Crystal record: SrCaSn2TeS3 (Pm)

This crystal was derived from SrCaSn2Te4 (P2/m) by replacing 75% of the Te by S in an ordered pattern.

How was it computed?
The geometry is from r2SCAN (our DFT code, 500 eV cutoff) under symmetry constraints. Values from the hybrid HSE06 (our DFT code) and PBEsol (our DFT code) follow a separate relaxation.

Computing times, on virtual CPUs of a shared Intel Xeon server
Method | k-points | One run
r2SCAN (our DFT code) | 4×6×4 | 3.4 min on 1 CPU
PBEsol (our DFT code) | 4×6×4 | 2.7 min on 1 CPU
HSE06 (our DFT code) | 2×4×2 | 2.8 min on 1 CPU
One run is the wall time to compute the 8-atom cell from scratch, at fixed geometry with those k-points, plus any analysis of its bands, orbitals and charges, which differs between methods. Semilocal runs correct the energies, forces and stresses of HSE06 (our DFT code) for a coarse k-mesh, and a single run's time leaves them out.

Spin-orbit coupling is left out of the properties listed below, though the crystal holds Te. The formation energy's elemental references include the S8 molecule. The HSE06 k-mesh is coarse, which can put its gap about 0.05 eV off.

What does the calculation predict?
Method | Band gap (eV) | Formation energy (eV/atom) | Volume per atom (Å³) | Harmonic-mean hole mass (m_e)
r2SCAN | 1.21 | −1.290 | 28.78 | 0.50
HSE06 | 1.53 | −1.202 | 28.75 | 0.48
PBEsol | 0.98 | −1.164 | 27.02 | n/a

In r2SCAN the valence edge is mainly S p and Sn s; the conduction edge is mainly Sn p. VdW-DF2 in the program VASP disagrees on the volume per atom, giving 30.95 Å³.

What is known of its stability?
At 0 K, r2SCAN finds no imaginary vibration at the zone centre. Its r2SCAN energy of mixing from SrCaSn2Te4 and SrCaSn2S4 in the P2/m structure is +24 meV/atom.

Where are the atoms?
data_SrCaSn2TeS3
_symmetry_space_group_name_H-M 'Pm'
_symmetry_Int_Tables_number 6
_cell_length_a 7.52
_cell_length_b 4.199
_cell_length_c 7.679
_cell_angle_alpha 90
_cell_angle_beta 108.29
_cell_angle_gamma 90
loop_
_atom_site_label
_atom_site_fract_x
_atom_site_fract_y
_atom_site_fract_z
Ca1 0.4927 0.5 0.0056
Sr1 0.0078 0 0.0389
Sn1 0.0445 0.5 0.565
Sn2 0.4984 0 0.4359
S1 0.2366 0 0.7728
S2 0.7048 0 0.2188
S3 0.2697 0.5 0.2273
Te1 0.7456 0.5 0.7359